Relaxed structures: Sc2TeSe

The crystal structure of Sc2TeSe was changed from P63/mmc to R3m, R-3m or P-6m2. The composition was held, and the atoms and the lattice relaxed within each structure's symmetry.

Sc2TeSe (P63/mmc), relaxed in SCAN (VASP):
{"group": "P6_3/mmc", "cell": {"a": 3.952, "c": 13.303}, "sites": [["Sc", "4f", "1/3", "2/3", 0.6072], ["Se", "2a", 0, 0, 0], ["Te", "2c", "1/3", "2/3", 0.25]]}

Sc2TeSe (P63/mmc), relaxed in r2SCAN-L (VASP):
{"group": "P6_3/mmc", "cell": {"a": 3.961, "c": 13.276}, "sites": [["Sc", "4f", "1/3", "2/3", 0.6077], ["Se", "2a", 0, 0, 0], ["Te", "2c", "1/3", "2/3", 0.25]]}

Sc2TeSe (R3m), relaxed in SCAN (VASP):
{"group": "R3m", "cell": {"a": 3.893, "c": 20.667}, "sites": [["Sc", "3a", 0, 0, 0.1875], ["Sc", "3a", 0, 0, 0.9999], ["Se", "3a", 0, 0, 0.5965], ["Te", "3a", 0, 0, 0.426]]}

Sc2TeSe (R3m), relaxed in r2SCAN-L (VASP):
{"group": "R3m", "cell": {"a": 3.894, "c": 20.684}, "sites": [["Sc", "3a", 0, 0, 0.8125], ["Sc", "3a", 0, 0, 0.9997], ["Se", "3a", 0, 0, 0.4035], ["Te", "3a", 0, 0, 0.5743]]}

Sc2TeSe (R-3m), relaxed in SCAN (VASP):
{"group": "R-3m", "cell": {"a": 4.002, "c": 19.745}, "sites": [["Sc", "6c", 0, 0, 0.2363], ["Se", "3b", 0, 0, 0.5], ["Te", "3a", 0, 0, 0]]}

Sc2TeSe (R-3m), relaxed in r2SCAN-L (VASP):
{"group": "R-3m", "cell": {"a": 4.001, "c": 19.742}, "sites": [["Sc", "6c", 0, 0, 0.2367], ["Se", "3b", 0, 0, 0.5], ["Te", "3a", 0, 0, 0]]}

Sc2TeSe (P-6m2), relaxed in r2SCAN (our DFT code):
{"group": "P-6m2", "cell": {"a": 3.948, "c": 6.837}, "sites": [["Sc", "2g", 0, 0, 0.2671], ["Se", "1f", "2/3", "1/3", 0.5], ["Te", "1c", "1/3", "2/3", 0]]}

Sc2TeSe (P-6m2), relaxed in SCAN (VASP):
{"group": "P-6m2", "cell": {"a": 3.935, "c": 6.854}, "sites": [["Sc", "2g", 0, 0, 0.2677], ["Se", "1f", "2/3", "1/3", 0.5], ["Te", "1c", "1/3", "2/3", 0]]}

Sc2TeSe (P-6m2), relaxed in r2SCAN-L (VASP):
{"group": "P-6m2", "cell": {"a": 3.948, "c": 6.822}, "sites": [["Sc", "2g", 0, 0, 0.267], ["Se", "1f", "2/3", "1/3", 0.5], ["Te", "1c", "1/3", "2/3", 0]]}
